Relaxed structures: HfTaNbC3

In HfTaNbC3, every C atom was replaced by N or Si. Each began in the structure of HfTaNbC3, and the atoms and the lattice relaxed within its symmetry.

HfTaNbC3 (I4mm), relaxed in PBEsol (VASP):
{"group": "I4mm", "cell": {"a": 3.179, "c": 13.471}, "sites": [["C", "2a", 0, 0, 0.1657], ["C", "2a", 0, 0, 0.4985], ["C", "2a", 0, 0, 0.8356], ["Hf", "2a", 0, 0, 0.6672], ["Nb", "2a", 0, 0, 0.3332], ["Ta", "2a", 0, 0, 0.9998]]}

HfTaNbN3 (I4mm), unstable to distortion according to a learned potential, relaxed in PBEsol (VASP):
{"group": "I4mm", "cell": {"a": 3.122, "c": 13.307}, "sites": [["Hf", "2a", 0, 0, 0.6693], ["N", "2a", 0, 0, 0.1643], ["N", "2a", 0, 0, 0.5044], ["N", "2a", 0, 0, 0.8311], ["Nb", "2a", 0, 0, 0.3392], ["Ta", "2a", 0, 0, 0.9917]]}

HfTaNbN3 (I4mm), held on the lattice of HfTaNbC3, relaxed in PBEsol (VASP):
{"group": "I4mm", "cell": {"a": 3.179, "c": 13.471}, "sites": [["Hf", "2a", 0, 0, 0.6695], ["N", "2a", 0, 0, 0.1643], ["N", "2a", 0, 0, 0.505], ["N", "2a", 0, 0, 0.8306], ["Nb", "2a", 0, 0, 0.3403], ["Ta", "2a", 0, 0, 0.9902]]}
